Relaxed structures from a DFT study of Si on Se's site in GeAsSe (Pnna)

They can include metastable forms and reference structures, such as a clean host or a free molecule. Learned potentials proposed many of the starting structures, and made any amorphous part.

A periodic cell (As16Ge16Se15Si, charge -2), relaxed in r2SCAN+rVV10:
48
Lattice="10.1717 0 0 0 10.1885 0 0 0 11.9088" pbc="T T T"
Se 0.134 8.818 1.123
Se 5.364 8.747 1.335
Se 2.256 1.558 1.414
Se 7.25 1.694 1.424
As 3.085 5.806 1.492
As 4.808 4.085 1.636
As 9.886 4.213 1.596
As 8.12 5.939 1.552
Ge 1.196 10.124 2.767
Ge 6.266 0.124 2.946
Ge 3.989 7.589 2.895
Ge 8.746 2.596 3.044
Ge 9.23 7.658 2.95
Ge 3.675 2.477 3.147
Ge 6.44 5.123 3.162
Ge 1.34 5.252 3.189
As 7.971 9.265 4.348
As 9.74 0.835 4.417
As 2.383 8.715 4.375
As 4.73 0.904 4.562
Se 2.212 3.579 4.644
Se 5.458 6.737 4.591
Se 7.501 3.728 4.735
Si 0.612 6.992 4.653
Se 4.684 3.461 7.221
Se 9.863 3.508 7.25
Se 2.846 6.589 7.235
Se 8.057 6.687 7.217
As 7.235 0.865 7.443
As 5.487 9.29 7.389
As 2.133 0.864 7.482
As 0.381 9.292 7.478
Ge 3.8 5.047 8.746
Ge 8.902 5.077 8.73
Ge 6.581 7.629 8.842
Ge 6.128 2.536 8.88
Ge 1.482 7.609 8.9
Ge 1.045 2.528 8.952
Ge 3.838 10.157 9.034
Ge 8.881 10.186 9.088
As 7.197 4.231 10.326
As 5.475 5.976 10.296
As 2.117 4.224 10.386
As 0.369 5.961 10.357
Se 4.72 1.571 10.549
Se 2.938 8.564 10.53
Se 9.742 1.623 10.592
Se 7.934 8.595 10.553

A periodic cell (As16Ge16Se15Si), relaxed in r2SCAN+rVV10:
48
Lattice="10.1717 0 0 0 10.1885 0 0 0 11.9088" pbc="T T T"
Se 2.076 1.412 1.31
Se 7.421 1.538 1.288
Se 5.512 8.587 1.259
As 3.029 5.883 1.438
As 4.705 4.113 1.457
As 9.774 4.236 1.562
As 8.006 5.94 1.61
Se 0.536 8.168 1.983
Ge 6.381 0.009 2.746
Ge 3.537 2.489 2.871
Ge 4.08 7.608 2.893
Ge 8.743 2.534 3.004
Ge 1.315 10.173 3.037
Ge 6.307 4.971 3.106
Ge 1.324 5.151 3.1
Ge 8.827 7.372 3.473
As 4.751 0.947 4.315
Si 0.858 7.156 4.303
As 9.726 0.862 4.527
As 3.107 9.281 4.475
As 7.885 9.378 4.5
Se 2.201 3.502 4.556
Se 7.262 3.456 4.635
Se 5.417 6.584 4.593
Se 9.801 3.551 7.215
Se 2.803 6.668 7.199
Se 7.993 6.707 7.221
Se 4.679 3.506 7.26
As 2.155 0.924 7.482
As 7.2 0.959 7.496
As 0.393 9.364 7.473
As 5.475 9.364 7.502
Ge 3.768 5.133 8.709
Ge 8.871 5.11 8.724
Ge 1.038 2.598 8.899
Ge 1.448 7.661 8.895
Ge 6.595 7.687 8.893
Ge 6.078 2.585 8.963
Ge 3.782 0.015 9.112
Ge 8.879 0.053 9.069
As 2.099 4.286 10.341
As 7.177 4.299 10.346
As 0.346 6.003 10.33
As 5.442 6.037 10.289
Se 4.663 1.609 10.62
Se 9.773 1.657 10.553
Se 2.875 8.576 10.57
Se 8.005 8.637 10.567

A periodic cell (As16Ge16Se15Si, charge +2), relaxed in r2SCAN+rVV10:
48
Lattice="10.1717 0 0 0 10.1885 0 0 0 11.9088" pbc="T T T"
Se 7.652 1.334 1.189
As 4.715 4.127 1.315
As 3.032 5.884 1.279
Se 5.43 8.675 1.319
Se 2.175 1.33 1.362
As 9.746 4.237 1.659
Se 0.33 8.276 1.737
As 8.005 5.991 1.836
Ge 6.496 0.015 2.744
Ge 3.596 2.56 2.829
Ge 4.031 7.541 2.866
Ge 8.751 2.412 2.967
Ge 1.451 5.095 2.998
Ge 1.205 10.149 3.014
Ge 6.169 4.969 3.086
Ge 8.84 7.552 3.553
Si 0.963 7.236 3.908
As 5.133 1.347 4.309
Se 6.885 3.124 4.527
As 2.647 8.826 4.504
As 9.754 0.9 4.624
Se 2.281 3.549 4.552
Se 5.293 6.522 4.622
As 7.861 9.442 4.645
Se 9.763 3.563 7.196
Se 2.814 6.684 7.242
Se 7.945 6.705 7.219
Se 4.698 3.492 7.348
As 2.177 0.922 7.479
As 0.401 9.369 7.479
As 5.448 9.393 7.525
As 7.195 0.97 7.58
Ge 3.771 5.143 8.749
Ge 8.855 5.126 8.717
Ge 1.039 2.608 8.852
Ge 1.448 7.686 8.92
Ge 6.571 7.713 8.898
Ge 8.908 0.044 9.097
Ge 6.088 2.585 9.065
Ge 3.781 0.05 9.154
As 2.071 4.28 10.32
As 0.334 6.009 10.317
As 5.432 6.081 10.321
As 7.18 4.351 10.375
Se 9.829 1.666 10.543
Se 2.844 8.622 10.6
Se 8.037 8.6 10.565
Se 4.671 1.602 10.706

A periodic cell (As16Ge16Se15Si, charge -1, atomic moments summing to 0.4 μB), relaxed in r2SCAN+rVV10:
48
Lattice="10.1717 0 0 0 10.1885 0 0 0 11.9088" pbc="T T T"
Se 5.478 8.667 1.239
Se 0.122 8.753 1.167
Se 2.174 1.632 1.314
Se 7.268 1.69 1.405
As 3.041 5.814 1.475
As 4.806 4.126 1.595
As 8.113 5.959 1.636
As 9.866 4.241 1.69
Ge 1.174 0.001 2.693
Ge 6.328 0.035 2.832
Ge 4.047 7.591 2.798
Ge 3.607 2.509 3.027
Ge 9.257 7.646 3.05
Ge 8.712 2.59 3.084
Ge 6.41 5.1 3.198
Ge 1.365 5.262 3.262
As 2.678 9.02 4.247
As 4.595 0.768 4.401
As 9.761 0.839 4.425
As 7.977 9.286 4.381
Se 5.407 6.739 4.579
Se 2.259 3.554 4.666
Si 0.765 7.099 4.71
Se 7.32 3.575 4.753
Se 9.836 3.5 7.25
Se 2.816 6.58 7.226
Se 8.036 6.67 7.215
Se 4.708 3.472 7.269
As 5.497 9.337 7.443
As 2.16 0.882 7.485
As 7.243 0.909 7.475
As 0.41 9.304 7.484
Ge 8.903 5.08 8.738
Ge 3.796 5.069 8.754
Ge 1.051 2.537 8.942
Ge 6.131 2.546 8.944
Ge 1.478 7.607 8.912
Ge 6.582 7.636 8.853
Ge 3.823 10.167 9.079
Ge 8.894 10.184 9.085
As 5.472 5.988 10.307
As 2.123 4.221 10.385
As 7.208 4.258 10.355
As 0.374 5.954 10.363
Se 7.963 8.585 10.55
Se 4.707 1.573 10.593
Se 9.766 1.607 10.588
Se 2.929 8.55 10.553

A periodic cell (As16Ge16Se15Si, charge +1, atomic moments summing to 0.5 μB), relaxed in r2SCAN+rVV10:
48
Lattice="10.1717 0 0 0 10.1885 0 0 0 11.9088" pbc="T T T"
Se 5.558 8.577 1.235
Se 2.079 1.471 1.286
Se 7.471 1.478 1.278
As 4.77 4.055 1.43
As 3.07 5.802 1.35
As 9.797 4.226 1.65
As 8.022 5.962 1.72
Se 0.49 8.206 1.827
Ge 4.107 7.544 2.799
Ge 6.389 10.182 2.756
Ge 1.257 0.006 2.934
Ge 3.582 2.455 2.877
Ge 8.723 2.495 3.026
Ge 6.284 4.947 3.138
Ge 1.442 5.1 3.077
Ge 8.856 7.503 3.454
Si 0.938 7.204 4.124
As 2.979 9.153 4.329
As 4.731 0.881 4.354
As 9.765 0.863 4.54
Se 7.154 3.336 4.628
Se 2.279 3.511 4.58
Se 5.366 6.575 4.585
As 7.887 9.41 4.557
Se 9.782 3.559 7.197
Se 2.82 6.725 7.221
Se 7.947 6.699 7.21
Se 4.7 3.508 7.311
As 2.168 0.917 7.472
As 0.394 9.371 7.47
As 5.458 9.385 7.517
As 7.187 0.978 7.55
Ge 8.856 5.12 8.709
Ge 3.763 5.151 8.717
Ge 1.038 2.606 8.861
Ge 1.428 7.681 8.911
Ge 6.582 7.704 8.892
Ge 6.081 2.597 9.036
Ge 3.776 0.039 9.138
Ge 8.89 0.061 9.072
As 2.081 4.286 10.315
As 0.329 6.002 10.321
As 5.433 6.065 10.301
As 7.183 4.338 10.376
Se 9.788 1.68 10.536
Se 2.84 8.608 10.585
Se 8.047 8.614 10.55
Se 4.66 1.615 10.67

A periodic cell (As16Ge16Se15Si, charge +2), relaxed in r2SCAN+rVV10:
48
Lattice="10.1717 0 0 0 10.1885 0 0 0 11.9088" pbc="T T T"
Se 7.717 1.379 1.207
Se 2.265 1.271 1.314
Se 5.54 8.608 1.31
As 4.804 4.164 1.377
As 3.025 5.849 1.428
Se 0.291 8.277 1.681
As 9.894 4.304 1.892
As 8.14 6.006 2.116
Ge 6.654 10.122 2.731
Ge 3.708 2.476 2.785
Ge 4.101 7.535 2.871
Ge 1.254 10.051 2.921
Ge 8.826 2.413 3.017
Ge 6.244 4.935 3.219
Ge 1.588 5.146 3.312
Ge 9.266 7.555 3.673
As 5.217 1.224 4.28
As 2.811 8.933 4.43
As 9.876 0.864 4.579
Se 6.936 3.035 4.58
Se 2.417 3.353 4.579
As 8.021 9.385 4.644
Se 5.294 6.515 4.679
Si 1.281 7.08 4.786
Se 9.741 3.564 7.129
Se 2.605 6.805 7.062
Se 7.947 6.71 7.168
Se 4.625 3.426 7.252
As 2.132 0.904 7.448
As 7.159 1.014 7.544
As 0.308 9.415 7.47
As 5.445 9.421 7.494
Ge 3.658 5.112 8.555
Ge 8.793 5.095 8.662
Ge 0.995 2.603 8.799
Ge 6.565 7.724 8.833
Ge 1.264 7.699 8.907
Ge 6.006 2.597 9.031
Ge 3.746 0.036 9.113
Ge 8.821 0.09 9.1
As 2.053 4.292 10.222
As 5.318 6.085 10.152
As 7.085 4.38 10.311
As 0.257 5.961 10.299
Se 9.792 1.705 10.516
Se 2.855 8.496 10.47
Se 8 8.595 10.539
Se 4.628 1.584 10.679

A periodic cell (As16Ge16Se15Si, charge +1, atomic moments summing to 0.5 μB), relaxed in r2SCAN+rVV10:
48
Lattice="10.1717 0 0 0 10.1885 0 0 0 11.9088" pbc="T T T"
Se 2.139 1.349 1.279
As 7.977 5.943 1.31
Se 5.372 8.629 1.27
Se 7.115 1.756 1.379
As 9.88 4.225 1.383
As 4.561 4.162 1.601
As 2.869 5.94 1.746
Se 0.508 8.207 1.678
Ge 6.288 0.024 2.773
Ge 8.85 2.522 2.799
Ge 3.466 2.425 2.939
Ge 1.276 10.062 2.92
Ge 6.358 5.114 2.984
Ge 8.847 7.48 3.049
Ge 4.072 7.658 3.024
Ge 1.13 5.031 3.284
As 9.713 0.847 4.387
As 4.682 0.909 4.408
As 7.927 9.325 4.351
As 2.999 9.302 4.516
Se 2.02 3.287 4.598
Se 7.835 4 4.584
Se 5.605 6.705 4.581
Si 9.518 5.85 4.749
Se 4.702 3.55 7.181
Se 2.813 6.723 7.16
Se 8.118 6.774 7.207
Se 9.873 3.556 7.263
As 7.221 0.964 7.442
As 0.408 9.402 7.448
As 5.481 9.38 7.438
As 2.164 0.955 7.507
Ge 3.772 5.156 8.644
Ge 8.919 5.142 8.728
Ge 6.101 2.618 8.872
Ge 1.471 7.707 8.87
Ge 6.589 7.732 8.866
Ge 8.896 0.097 9.037
Ge 1.087 2.603 8.977
Ge 3.825 0.04 9.089
As 5.437 6.062 10.231
As 2.161 4.331 10.348
As 7.176 4.322 10.28
As 0.396 6.039 10.32
Se 2.895 8.618 10.543
Se 8.008 8.68 10.527
Se 4.707 1.667 10.56
Se 9.741 1.695 10.568

A periodic cell (As16Ge16Se15Si, charge +2), relaxed in r2SCAN+rVV10:
48
Lattice="10.1717 0 0 0 10.1885 0 0 0 11.9088" pbc="T T T"
Se 2.016 1.321 1.287
Se 5.332 8.616 1.317
Se 7.074 1.803 1.405
As 7.809 5.947 1.396
As 9.796 4.343 1.595
As 4.4 4.221 1.657
Se 0.372 8.158 1.774
As 2.72 5.991 1.917
Ge 6.19 0.084 2.782
Ge 3.303 2.453 2.93
Ge 8.779 2.534 2.875
Ge 1.174 10.044 2.955
Ge 6.207 5.081 3.073
Ge 8.633 7.522 3.095
Ge 4.025 7.697 3.097
Ge 1.01 5.12 3.545
As 9.643 0.848 4.448
As 4.585 0.988 4.393
As 7.801 9.392 4.405
As 2.942 9.354 4.543
Se 1.89 3.248 4.665
Se 7.672 3.953 4.698
Se 5.521 6.697 4.667
Si 9.165 5.869 4.816
Se 8.567 6.772 7.024
Se 4.74 3.49 7.12
Se 2.851 6.698 7.12
As 7.332 0.99 7.348
Se 10 3.46 7.267
As 5.559 9.439 7.292
As 0.578 9.423 7.402
As 2.319 0.966 7.5
Ge 3.83 5.112 8.559
Ge 6.644 7.74 8.635
Ge 9.106 5.088 8.691
Ge 6.191 2.605 8.796
Ge 9.011 0.099 8.924
Ge 1.577 7.705 8.863
Ge 1.207 2.545 9.014
Ge 3.958 0.006 9.072
As 5.559 6.082 10.033
As 7.276 4.334 10.165
As 2.281 4.315 10.334
As 0.51 6.021 10.324
Se 8.132 8.539 10.28
Se 4.858 1.633 10.525
Se 3.019 8.595 10.528
Se 9.802 1.627 10.552

A periodic cell (As32Ge32Se31Si, charge -2), relaxed in r2SCAN+rVV10:
96
Lattice="10.1717 10.1885 0 10.1717 -10.1885 0 10.1717 0 -11.9088" pbc="T T T"
Se 20.447 -1.351 -10.771
Se 15.58 -1.557 -10.633
Se 12.352 1.586 -10.625
Se 17.392 1.644 -10.597
Se 20.688 8.62 -10.623
Se 25.718 -1.428 -10.521
Se 22.626 1.58 -10.462
Se 27.602 1.679 -10.502
As 23.356 -4.29 -10.436
As 18.25 -4.163 -10.368
As 14.918 4.173 -10.39
As 18.201 5.978 -10.375
As 20.019 -5.906 -10.334
As 13.169 -4.269 -10.339
As 19.952 4.233 -10.345
As 14.907 -6.016 -10.242
Ge 21.543 -0.06 -9.144
Ge 11.425 0.02 -9.125
Ge 16.51 0.015 -9.127
Ge 24.306 -2.573 -8.978
Ge 14.204 -2.531 -8.952
Ge 13.753 2.556 -8.955
Ge 19.268 7.677 -8.953
Ge 18.905 -7.547 -8.9
Ge 19.403 -2.509 -8.939
Ge 26.61 0.162 -8.944
Ge 18.839 2.558 -8.935
Ge 16.524 5.118 -8.77
Ge 16.611 -5.02 -8.74
Ge 21.661 -4.915 -8.727
Ge 24.023 2.518 -8.722
Ge 21.631 5.111 -8.749
As 18.161 -0.869 -7.558
As 22.703 -1.457 -7.51
As 13.099 -0.857 -7.529
As 8.021 -0.838 -7.51
As 9.778 0.901 -7.507
As 14.842 0.887 -7.532
As 19.912 0.883 -7.528
Se 10.531 -3.456 -7.295
Se 15.644 -3.422 -7.279
As 25.102 0.962 -7.302
Se 12.371 3.549 -7.321
Se 17.455 3.553 -7.272
Se 15.604 6.718 -7.304
Se 17.673 -6.438 -7.193
Si 20.949 -3.189 -7.227
Se 22.504 3.573 -7.204
Se 14.854 -6.686 -4.701
Se 18.209 -3.459 -4.651
Se 13.049 6.632 -4.653
Se 7.977 -3.515 -4.648
Se 13.047 -3.492 -4.64
Se 9.842 3.521 -4.649
Se 14.872 3.48 -4.625
Se 19.946 3.496 -4.635
As 5.465 -0.881 -4.453
As 7.213 0.87 -4.461
As 10.559 -0.863 -4.381
As 15.646 -0.852 -4.416
As 20.703 -0.878 -4.421
As 12.308 0.879 -4.395
As 17.394 0.89 -4.408
As 22.451 0.874 -4.449
Ge 13.967 -5.1 -3.176
Ge 8.899 5.104 -3.17
Ge 8.884 -5.092 -3.143
Ge 13.979 5.084 -3.137
Ge 11.207 -7.646 -2.98
Ge 6.554 -2.541 -3.002
Ge 11.658 -2.534 -2.958
Ge 16.747 -2.535 -3.004
Ge 6.11 2.558 -3.044
Ge 11.22 2.555 -2.961
Ge 16.305 2.552 -2.96
Ge 11.645 7.632 -3.011
Ge 3.791 0.006 -2.856
Ge 8.866 0.025 -2.807
Ge 13.989 0.011 -2.792
Ge 19.058 0.012 -2.792
As 12.298 -5.959 -1.555
As 15.638 -4.205 -1.583
As 7.203 4.228 -1.595
As 10.557 5.978 -1.557
As 15.641 5.987 -1.55
As 10.553 -4.211 -1.541
As 12.305 4.229 -1.523
As 17.383 4.242 -1.529
Se 2.886 -1.582 -1.358
Se 4.698 1.606 -1.368
Se 9.783 -8.571 -1.302
Se 7.949 -1.577 -1.331
Se 13.084 -1.579 -1.303
Se 18.114 -1.563 -1.308
Se 9.781 1.619 -1.312
Se 14.887 1.604 -1.292

A periodic cell (As32Ge32Se31Si), relaxed in r2SCAN+rVV10:
96
Lattice="10.1717 10.1885 0 10.1717 -10.1885 0 10.1717 0 -11.9088" pbc="T T T"
Se 15.64 -1.63 -10.604
Se 25.852 -1.604 -10.62
Se 22.471 1.416 -10.558
Se 12.378 1.543 -10.639
Se 17.544 1.502 -10.593
Se 27.671 1.583 -10.625
Se 20.729 8.55 -10.622
As 19.952 -5.946 -10.389
As 23.421 -4.316 -10.422
As 14.962 4.128 -10.37
As 25 4.153 -10.419
As 18.243 5.911 -10.366
As 23.286 5.934 -10.388
As 18.176 -4.225 -10.335
As 19.982 4.161 -10.344
Se 20.882 -2.001 -9.97
Ge 11.466 -0.035 -9.143
Ge 16.515 -0.017 -9.115
Ge 26.764 -0.008 -9.142
Ge 18.911 -7.647 -8.96
Ge 14.222 -2.591 -8.951
Ge 24.45 -2.584 -8.955
Ge 13.763 2.517 -8.961
Ge 23.924 2.482 -8.984
Ge 21.68 -0.032 -8.864
Ge 18.896 2.496 -8.901
Ge 19.326 7.603 -8.942
Ge 16.495 -5.196 -8.808
Ge 21.673 -5.054 -8.821
Ge 16.579 5.049 -8.753
Ge 21.642 5.066 -8.76
Ge 19.014 -2.797 -8.481
Si 21.206 -3.041 -7.637
As 8.076 -0.886 -7.527
As 13.124 -0.911 -7.53
As 9.822 0.862 -7.53
As 14.845 0.856 -7.529
As 25.143 0.93 -7.54
As 23.469 -0.893 -7.397
As 18.09 -0.813 -7.4
As 19.921 0.85 -7.384
Se 17.488 -6.707 -7.293
Se 15.609 -3.598 -7.293
Se 10.563 -3.535 -7.266
Se 12.359 3.514 -7.327
Se 17.467 3.459 -7.259
Se 22.554 3.458 -7.292
Se 15.688 6.658 -7.276
Se 18.179 -3.512 -4.664
Se 9.812 3.5 -4.665
Se 13.018 6.653 -4.669
Se 14.882 -6.697 -4.648
Se 7.998 -3.509 -4.627
Se 13.071 -3.507 -4.638
Se 14.874 3.486 -4.629
Se 19.981 3.503 -4.641
As 5.496 -0.888 -4.4
As 10.566 -0.885 -4.413
As 15.64 -0.867 -4.391
As 20.733 -0.869 -4.407
As 7.232 0.867 -4.414
As 12.316 0.859 -4.412
As 17.375 0.894 -4.382
As 22.487 0.869 -4.415
Ge 13.982 -5.099 -3.155
Ge 8.898 5.083 -3.167
Ge 13.965 5.098 -3.164
Ge 8.89 -5.11 -3.141
Ge 11.23 -7.637 -2.981
Ge 11.65 -2.555 -2.978
Ge 6.596 -2.543 -2.962
Ge 16.764 -2.544 -2.999
Ge 6.134 2.545 -2.987
Ge 11.229 2.55 -2.997
Ge 11.647 7.639 -2.986
Ge 16.276 2.552 -2.942
Ge 3.819 -0.001 -2.811
Ge 8.907 0.003 -2.809
Ge 13.966 -0.005 -2.778
Ge 19.068 0.018 -2.803
As 15.661 -4.211 -1.575
As 7.227 4.224 -1.56
As 12.299 4.228 -1.554
As 10.549 5.971 -1.558
As 15.631 5.987 -1.56
As 12.316 -5.961 -1.54
As 10.561 -4.225 -1.547
As 17.376 4.239 -1.53
Se 9.808 -8.581 -1.315
Se 2.906 -1.599 -1.335
Se 8.008 -1.572 -1.3
Se 13.034 -1.591 -1.297
Se 18.171 -1.592 -1.33
Se 4.727 1.588 -1.316
Se 9.81 1.606 -1.328
Se 14.854 1.594 -1.281

A periodic cell (As32Ge32Se31Si, charge +2), relaxed in r2SCAN+rVV10:
96
Lattice="10.1717 10.1885 0 10.1717 -10.1885 0 10.1717 0 -11.9088" pbc="T T T"
Se 27.847 1.42 -10.761
As 23.539 -4.407 -10.58
Se 25.671 -1.444 -10.573
Se 12.355 1.578 -10.556
Se 20.77 8.551 -10.594
Se 15.682 -1.62 -10.506
Se 22.704 1.291 -10.512
Se 17.518 1.501 -10.548
As 24.927 4.247 -10.517
As 19.943 -5.959 -10.362
As 13.055 -4.154 -10.386
As 15.05 4.017 -10.374
As 19.995 4.163 -10.379
As 18.262 5.921 -10.394
Se 20.654 -1.844 -10.309
As 18.162 -4.196 -10.202
Ge 26.863 0.006 -9.158
Ge 18.966 -7.79 -9.059
Ge 11.484 -0.05 -9.088
Ge 21.813 -5.124 -8.991
Ge 24.422 -2.698 -8.993
Ge 16.494 0.031 -9.018
Ge 23.985 2.599 -8.975
Ge 14.211 -2.566 -8.895
Ge 21.601 -0.064 -8.939
Ge 13.78 2.523 -8.895
Ge 18.894 2.541 -8.909
Ge 19.351 7.583 -8.946
Ge 16.357 -5.167 -8.843
Ge 16.62 5.043 -8.773
Ge 21.621 5.077 -8.767
Ge 18.975 -2.565 -8.529
Si 21.251 -2.976 -8.19
As 15.437 -8.769 -7.525
As 8.069 -0.949 -7.507
As 9.81 0.823 -7.485
Se 17.173 -7.011 -7.432
As 22.929 -1.468 -7.417
As 13.113 -0.913 -7.444
As 14.811 0.867 -7.43
As 19.972 0.935 -7.397
As 18.104 -0.7 -7.277
Se 22.551 3.466 -7.301
Se 12.422 3.659 -7.29
Se 15.708 6.669 -7.316
Se 15.54 -3.662 -7.226
Se 10.555 -3.55 -7.249
Se 17.526 3.518 -7.23
Se 18.17 -3.541 -4.663
Se 14.865 -6.726 -4.612
Se 7.992 -3.533 -4.639
Se 13.06 -3.529 -4.621
Se 9.79 3.472 -4.649
Se 14.895 3.467 -4.613
Se 19.975 3.47 -4.65
Se 13.04 6.635 -4.648
As 5.477 -0.898 -4.411
As 10.553 -0.902 -4.391
As 15.634 -0.888 -4.37
As 20.743 -0.898 -4.401
As 7.221 0.847 -4.394
As 12.305 0.842 -4.39
As 22.504 0.836 -4.427
As 17.375 0.866 -4.355
Ge 8.887 -5.133 -3.155
Ge 8.892 5.066 -3.156
Ge 13.982 -5.108 -3.135
Ge 13.964 5.064 -3.149
Ge 11.242 -7.67 -3.008
Ge 6.579 -2.561 -2.99
Ge 11.641 -2.575 -2.965
Ge 16.763 -2.568 -2.992
Ge 6.131 2.521 -2.958
Ge 11.21 2.523 -2.975
Ge 11.659 7.622 -2.975
Ge 16.285 2.533 -2.917
Ge 3.82 -0.018 -2.801
Ge 8.895 -0.021 -2.789
Ge 13.96 -0.022 -2.763
Ge 19.079 -0.022 -2.797
As 12.309 -6.001 -1.55
As 10.556 -4.265 -1.552
As 15.669 -4.227 -1.561
As 10.55 5.957 -1.556
As 15.631 5.979 -1.563
As 7.228 4.203 -1.544
As 12.289 4.204 -1.545
As 17.384 4.237 -1.524
Se 9.864 -8.637 -1.325
Se 2.912 -1.615 -1.324
Se 7.965 -1.598 -1.304
Se 13.022 -1.607 -1.285
Se 18.179 -1.63 -1.323
Se 4.725 1.561 -1.295
Se 9.801 1.574 -1.3
Se 14.869 1.565 -1.262

A periodic cell (As32Ge32Se31Si, charge -1, atomic moments summing to 0.4 μB), relaxed in r2SCAN+rVV10:
96
Lattice="10.1717 10.1885 0 10.1717 -10.1885 0 10.1717 0 -11.9088" pbc="T T T"
Se 20.503 -1.471 -10.72
Se 15.595 -1.594 -10.608
Se 25.809 -1.538 -10.645
Se 12.345 1.575 -10.606
Se 17.405 1.617 -10.592
Se 22.544 1.614 -10.593
Se 27.619 1.633 -10.553
Se 20.697 8.587 -10.606
As 13.139 -4.257 -10.351
As 23.31 -4.314 -10.423
As 14.903 4.166 -10.387
As 18.199 5.962 -10.371
As 14.896 -5.99 -10.299
As 20.014 -5.92 -10.261
As 18.256 -4.185 -10.278
As 19.945 4.215 -10.347
Ge 21.533 -0.009 -9.206
Ge 24.365 -2.584 -9.068
Ge 11.429 -0.003 -9.115
Ge 16.513 -0.002 -9.118
Ge 26.664 0.039 -9.083
Ge 18.875 -7.601 -8.894
Ge 14.2 -2.551 -8.933
Ge 13.75 2.547 -8.943
Ge 23.955 2.517 -8.881
Ge 18.831 2.551 -8.924
Ge 19.279 7.641 -8.939
Ge 19.415 -2.53 -8.838
Ge 16.521 5.1 -8.771
Ge 21.622 5.09 -8.751
Ge 16.567 -5.068 -8.717
Ge 21.662 -4.919 -8.649
As 23.027 -1.139 -7.617
As 8.015 -0.869 -7.512
As 13.102 -0.87 -7.513
As 18.165 -0.858 -7.527
As 24.973 0.809 -7.489
As 9.771 0.87 -7.501
As 14.843 0.874 -7.525
As 19.93 0.876 -7.528
Se 10.534 -3.493 -7.274
Se 12.396 3.541 -7.279
Se 17.437 3.535 -7.263
Se 22.521 3.51 -7.251
Se 15.586 6.722 -7.331
Se 17.476 -6.646 -7.214
Se 15.602 -3.485 -7.247
Si 21.097 -3.084 -7.189
Se 14.858 -6.701 -4.657
Se 7.96 -3.529 -4.651
Se 18.193 -3.506 -4.666
Se 9.814 3.49 -4.653
Se 13.032 6.61 -4.652
Se 13.047 -3.51 -4.639
Se 14.872 3.466 -4.618
Se 19.952 3.486 -4.645
As 5.458 -0.886 -4.424
As 10.553 -0.882 -4.392
As 15.648 -0.867 -4.417
As 20.716 -0.889 -4.421
As 7.205 0.864 -4.428
As 12.306 0.859 -4.401
As 17.392 0.88 -4.406
As 22.465 0.859 -4.423
Ge 8.878 -5.106 -3.153
Ge 13.962 -5.104 -3.161
Ge 8.891 5.078 -3.167
Ge 13.978 5.071 -3.133
Ge 11.207 -7.65 -2.984
Ge 6.55 -2.559 -2.993
Ge 11.648 -2.553 -2.965
Ge 16.755 -2.549 -3.013
Ge 6.11 2.54 -2.996
Ge 11.215 2.538 -2.973
Ge 16.302 2.537 -2.953
Ge 11.642 7.619 -3.002
Ge 3.794 -0.005 -2.818
Ge 8.871 0.001 -2.807
Ge 13.985 -0.007 -2.795
Ge 19.064 0.004 -2.802
As 15.643 -4.211 -1.583
As 7.205 4.221 -1.57
As 10.545 5.963 -1.556
As 12.293 -5.971 -1.55
As 10.543 -4.227 -1.547
As 12.293 4.217 -1.534
As 17.385 4.226 -1.531
As 15.639 5.969 -1.542
Se 9.796 -8.589 -1.306
Se 2.883 -1.605 -1.342
Se 7.949 -1.589 -1.329
Se 13.07 -1.597 -1.31
Se 18.148 -1.596 -1.33
Se 4.697 1.589 -1.324
Se 9.776 1.601 -1.319
Se 14.882 1.583 -1.292
